Relaxed structures: Ga4AlB3N8

In Ga4AlB3N8, every N atom was replaced by P, As or Sb. Each began in the structure of Ga4AlB3N8, and the atoms and the lattice relaxed within its symmetry.

Ga4AlB3N8 (Pmm2), relaxed in r2SCAN (VASP):
{"group": "Pmm2", "cell": {"a": 2.914, "b": 5.862, "c": 8.492}, "sites": [["Al", "1d", 0.5, 0.5, 0.7265], ["B", "1c", 0.5, 0, 0.7221], ["B", "2g", 0, 0.2316, 0.5154], ["Ga", "1c", 0.5, 0, 0.2693], ["Ga", "1d", 0.5, 0.5, 0.2739], ["Ga", "2g", 0, 0.2435, 0.9849], ["N", "1a", 0, 0, 0.4129], ["N", "1a", 0, 0, 0.8286], ["N", "1b", 0, 0.5, 0.4231], ["N", "1b", 0, 0.5, 0.8535], ["N", "2h", 0.5, 0.2227, 0.6151], ["N", "2h", 0.5, 0.2492, 0.1296]]}

Ga4AlB3N8 (Pmm2), relaxed in PBEsol (VASP):
{"group": "Pmm2", "cell": {"a": 2.905, "b": 5.854, "c": 8.474}, "sites": [["Al", "1d", 0.5, 0.5, 0.7256], ["B", "1c", 0.5, 0, 0.7223], ["B", "2g", 0, 0.2319, 0.5154], ["Ga", "1c", 0.5, 0, 0.2694], ["Ga", "1d", 0.5, 0.5, 0.2742], ["Ga", "2g", 0, 0.2431, 0.9849], ["N", "1a", 0, 0, 0.413], ["N", "1a", 0, 0, 0.8278], ["N", "1b", 0, 0.5, 0.4244], ["N", "1b", 0, 0.5, 0.8545], ["N", "2h", 0.5, 0.2217, 0.6143], ["N", "2h", 0.5, 0.2492, 0.1298]]}

Ga4AlB3P8 (Pmm2), relaxed in PBEsol (VASP):
{"group": "Pmm2", "cell": {"a": 3.57, "b": 7.184, "c": 10.398}, "sites": [["Al", "1d", 0.5, 0.5, 0.7363], ["B", "1c", 0.5, 0, 0.7255], ["B", "2g", 0, 0.2387, 0.5099], ["Ga", "1c", 0.5, 0, 0.2671], ["Ga", "1d", 0.5, 0.5, 0.2668], ["Ga", "2g", 0, 0.2346, 0.9901], ["P", "1a", 0, 0, 0.4041], ["P", "1a", 0, 0, 0.8318], ["P", "1b", 0, 0.5, 0.4118], ["P", "1b", 0, 0.5, 0.8716], ["P", "2h", 0.5, 0.2268, 0.6132], ["P", "2h", 0.5, 0.2454, 0.1292]]}

Ga4AlB3As8 (Pmm2), relaxed in PBEsol (VASP):
{"group": "Pmm2", "cell": {"a": 3.742, "b": 7.518, "c": 10.847}, "sites": [["Al", "1d", 0.5, 0.5, 0.7382], ["As", "1a", 0, 0, 0.4018], ["As", "1a", 0, 0, 0.8341], ["As", "1b", 0, 0.5, 0.4096], ["As", "1b", 0, 0.5, 0.872], ["As", "2h", 0.5, 0.2294, 0.614], ["As", "2h", 0.5, 0.2458, 0.1289], ["B", "1c", 0.5, 0, 0.7263], ["B", "2g", 0, 0.2392, 0.5093], ["Ga", "1c", 0.5, 0, 0.2659], ["Ga", "1d", 0.5, 0.5, 0.2661], ["Ga", "2g", 0, 0.2353, 0.9908]]}

Ga4AlB3Sb8 (Pmm2), relaxed in PBEsol (VASP):
{"group": "Pmm2", "cell": {"a": 4.066, "b": 8.172, "c": 11.722}, "sites": [["Al", "1d", 0.5, 0.5, 0.7391], ["B", "1c", 0.5, 0, 0.7271], ["B", "2g", 0, 0.2405, 0.5085], ["Ga", "1c", 0.5, 0, 0.2653], ["Ga", "1d", 0.5, 0.5, 0.2651], ["Ga", "2g", 0, 0.234, 0.9915], ["Sb", "1a", 0, 0, 0.3996], ["Sb", "1a", 0, 0, 0.8358], ["Sb", "1b", 0, 0.5, 0.4074], ["Sb", "1b", 0, 0.5, 0.8747], ["Sb", "2h", 0.5, 0.2311, 0.614], ["Sb", "2h", 0.5, 0.2455, 0.129]]}
